Crystal record: LiNbPtHg (F-43m)

LiNbPtHg was modelled from LiNbPtZn (F-43m) by replacing Zn by Hg.

Method
Structure relaxed by r2SCAN in the program VASP. Also run on that structure: the hybrid HSE06 (Quantum ESPRESSO).

Computing times, on virtual CPUs of a shared Intel Xeon server
Method | k-points | One run
r2SCAN (VASP) | 8×8×8 | not given
rSCAN (GPAW) | 8×8×8 | 77 s on 2 CPUs
HSE06 (Quantum ESPRESSO) | 4×4×4 | not given
LC-ωPBE (VASP) | 4×4×4 | not given
One run is the wall time to compute the 4-atom cell from scratch, at fixed geometry with those k-points, plus any analysis of its bands, orbitals and charges, which differs between methods. Semilocal runs correct the energies, forces and stresses of LC-ωPBE (VASP) for a coarse k-mesh, and a single run's time leaves them out.

Spin-orbit coupling is left out of the gap, though the crystal holds Hg and Pt. A mobility here is the drift mobility that phonons alone allow, with no impurities, defects or alloy disorder; a Hall mobility can be 0.6 to 2 times that. It is from the Boltzmann equation at the r2SCAN geometry, with bands fitted to a separate HSE06 run and spin–orbit coupling added. The phonons and couplings are PBEsol's, as the program for them takes no meta-GGA. The phonons are adjusted to match the speeds of sound and zone-centre vibrations of r2SCAN (VASP), and PBEsol's permittivity is lowered by a rule tuned to measured ones. In tests with r2SCAN the mobility was 0.7 to 1.2 times the highest measured one for the purest crystals (Si, Ge, GaAs and InP). Across 33 crystals this ratio was typically 1.3, as it was with PBEsol, and between 0.8 and 5 in four cases out of five. A change of under about 10% can be numerical.

Structure
The crystal is cubic (F-43m). Its primitive cell in POSCAR format:
LiNbPtHg
1.0
0 3.1809 3.1809
3.1809 0 3.1809
3.1809 3.1809 0
Li Hg Nb Pt
1 1 1 1
Direct
0 0 0
0.25 0.25 0.25
0.75 0.75 0.75
0.5 0.5 0.5

Properties
Property | Method and value
Band gap (eV) | r2SCAN gives 0.87, HSE06 gives 1.09
Formation energy (eV/atom) | r2SCAN gives −0.312
Volume per atom (Å³) | r2SCAN gives 16.09
Electron mobility at 300 K (mean over directions), in cm²/(V s) | r2SCAN gives 22

In r2SCAN the gap is indirect; the valence edge is mainly Pt d, Pt p and Hg p; the conduction edge is mainly Nb d and Pt d. LC-ωPBE typically makes a semiconductor's gap 4.5 eV too wide. The hybrid LC-ωPBE in the program VASP disagrees on the band gap, giving 5.14 eV. HLE16 in the program VASP disagrees on the band gap, giving 0.13 eV.

Stability
At 0 K, r2SCAN finds no imaginary vibration at the zone centre.